Cd4Se2STe (P1)

Cd4Se2STe was derived from Cd4Se3Te (Cm; itself made from CdSe by substitution) by replacing 33.3% of the Se by S in an ordered pattern, then rearranging the S and Te atoms into a pattern of space group P1.

Method
Structure relaxed by r2SCAN in the program VASP. Also run on that structure: the hybrid HSE06@PBE (GPAW). Relaxed separately: PBEsol (VASP).

Computing times, on virtual CPUs of a shared Intel Xeon server
Method | k-points | One run
r2SCAN (VASP) | 4×4×4 | not given
r2SCAN (GPAW) | 4×4×4 | 44 min on 8 CPUs
PBEsol (VASP) | 4×4×4 | not given
SCAN (VASP) | 4×4×4 | not given
HSE06@PBE (GPAW) | 2×2×2 | 3.8 min on 6 CPUs
One run is the wall time to compute the 16-atom cell from scratch, at fixed geometry with those k-points, plus any analysis of its bands, orbitals and charges, which differs between methods.

Spin-orbit coupling is left out of the properties listed below, though the crystal holds Te. The formation energy's elemental references include the S8 molecule.

Structure
The crystal is triclinic (P1). Its primitive cell in POSCAR format:
Cd4Se2STe
1.0
3.7863 2.1822 7.1339
-3.7837 -2.1819 7.1371
7.5733 -4.3697 -0.0034
S Te Se Cd
2 2 4 8
Direct
0.8908 0.2278 0.8365
0.4808 0.1478 0.1642
0.4007 0.7338 0.3319
0.9779 0.6398 0.6662
0.8924 0.2237 0.3304
0.3962 0.7326 0.8356
0.4796 0.1534 0.6712
0.9791 0.6386 0.1641
0.08 0.3985 0.8393
0.591 0.9371 0.331
0.6733 0.3365 0.6725
0.1589 0.8297 0.1589
0.5669 0.9341 0.8475
0.0971 0.3953 0.3148
0.1592 0.8513 0.682
0.6726 0.3167 0.154

Properties
Property | r2SCAN | HSE06@PBE | PBEsol
Band gap (eV) | 1.05 | 1.33 | 0.52
Formation energy (eV/atom) | −0.699 | n/a | −0.512
Volume per atom (Å³) | 29.49 | n/a | 28.74
Harmonic-mean electron mass (m_e) | 0.106 | n/a | 0.062

In r2SCAN the gap is direct in this ordered cell; the valence edge is mainly Se p and Te p.

Stability
At 0 K, the machine-learned potential PET-OMat-S finds no imaginary vibration at the zone centre.